Relaxed structures: Li4Cl3Br

In Li4Cl3Br, a fraction x of the Li atoms was replaced by Na. Every composition used one cell of 8 atoms with 4 of these sites, and the atoms and the lattice relaxed.

Li4Cl3Br (Pm-3m), relaxed in r2SCAN (our DFT code):
{"group": "Pm-3m", "cell": {"a": 5.215}, "sites": [["Br", "1b", 0.5, 0.5, 0.5], ["Cl", "3d", 0, 0, 0.5], ["Li", "1a", 0, 0, 0], ["Li", "3c", 0, 0.5, 0.5]]}

Li4Cl3Br (Pm-3m), relaxed in BEEF-vdW (VASP):
{"group": "Pm-3m", "cell": {"a": 5.243}, "sites": [["Br", "1b", 0.5, 0.5, 0.5], ["Cl", "3d", 0, 0, 0.5], ["Li", "1a", 0, 0, 0], ["Li", "3c", 0, 0.5, 0.5]]}

Li4Cl3Br (Pm-3m), relaxed in r2SCAN+D3(BJ) (our DFT code):
{"group": "Pm-3m", "cell": {"a": 5.162}, "sites": [["Br", "1b", 0.5, 0.5, 0.5], ["Cl", "3d", 0, 0, 0.5], ["Li", "1a", 0, 0, 0], ["Li", "3c", 0, 0.5, 0.5]]}

NaLi3Cl3Br (Pm-3m), relaxed in PBEsol (Quantum ESPRESSO):
{"group": "Pm-3m", "cell": {"a": 5.317}, "sites": [["Br", "1b", 0.5, 0.5, 0.5], ["Cl", "3d", 0, 0, 0.5], ["Li", "3c", 0, 0.5, 0.5], ["Na", "1a", 0, 0, 0]]}

NaLi3Cl3Br (Pm-3m), relaxed in BEEF-vdW (VASP):
{"group": "Pm-3m", "cell": {"a": 5.403}, "sites": [["Br", "1b", 0.5, 0.5, 0.5], ["Cl", "3d", 0, 0, 0.5], ["Li", "3c", 0, 0.5, 0.5], ["Na", "1a", 0, 0, 0]]}

Na2Li2Cl3Br (P4/mmm), unstable to distortion according to a learned potential, relaxed in PBEsol (Quantum ESPRESSO):
{"group": "P4/mmm", "cell": {"a": 5.431, "c": 5.531}, "sites": [["Br", "1d", 0.5, 0.5, 0.5], ["Cl", "1b", 0, 0, 0.5], ["Cl", "2f", 0, 0.5, 0], ["Li", "2e", 0, 0.5, 0.5], ["Na", "1a", 0, 0, 0], ["Na", "1c", 0.5, 0.5, 0]]}

Na2Li2Cl3Br (P4/mmm), unstable to distortion according to a learned potential, relaxed in BEEF-vdW (VASP):
{"group": "P4/mmm", "cell": {"a": 5.517, "c": 5.642}, "sites": [["Br", "1d", 0.5, 0.5, 0.5], ["Cl", "1b", 0, 0, 0.5], ["Cl", "2f", 0, 0.5, 0], ["Li", "2e", 0, 0.5, 0.5], ["Na", "1a", 0, 0, 0], ["Na", "1c", 0.5, 0.5, 0]]}

Na2Li2Cl3Br (P4/mmm), unstable to distortion according to a learned potential, relaxed in r2SCAN+D3(BJ) (our DFT code):
{"group": "P4/mmm", "cell": {"a": 5.405, "c": 5.501}, "sites": [["Br", "1d", 0.5, 0.5, 0.5], ["Cl", "1b", 0, 0, 0.5], ["Cl", "2f", 0, 0.5, 0], ["Li", "2e", 0, 0.5, 0.5], ["Na", "1a", 0, 0, 0], ["Na", "1c", 0.5, 0.5, 0]]}

Na3LiCl3Br (P4/mmm), unstable to distortion according to a learned potential, relaxed in PBEsol (Quantum ESPRESSO):
{"group": "P4/mmm", "cell": {"a": 5.619, "c": 5.532}, "sites": [["Br", "1d", 0.5, 0.5, 0.5], ["Cl", "1b", 0, 0, 0.5], ["Cl", "2f", 0, 0.5, 0], ["Li", "1c", 0.5, 0.5, 0], ["Na", "1a", 0, 0, 0], ["Na", "2e", 0, 0.5, 0.5]]}

Na3LiCl3Br (P4/mmm), unstable to distortion according to a learned potential, relaxed in BEEF-vdW (VASP):
{"group": "P4/mmm", "cell": {"a": 5.718, "c": 5.616}, "sites": [["Br", "1d", 0.5, 0.5, 0.5], ["Cl", "1b", 0, 0, 0.5], ["Cl", "2f", 0, 0.5, 0], ["Li", "1c", 0.5, 0.5, 0], ["Na", "1a", 0, 0, 0], ["Na", "2e", 0, 0.5, 0.5]]}

Na4Cl3Br (Pm-3m), relaxed in BEEF-vdW (VASP):
{"group": "Pm-3m", "cell": {"a": 5.786}, "sites": [["Br", "1b", 0.5, 0.5, 0.5], ["Cl", "3d", 0, 0, 0.5], ["Na", "1a", 0, 0, 0], ["Na", "3c", 0, 0.5, 0.5]]}

Na4Cl3Br (Pm-3m), relaxed in r2SCAN+D3(BJ) (our DFT code):
{"group": "Pm-3m", "cell": {"a": 5.648}, "sites": [["Br", "1b", 0.5, 0.5, 0.5], ["Cl", "3d", 0, 0, 0.5], ["Na", "1a", 0, 0, 0], ["Na", "3c", 0, 0.5, 0.5]]}
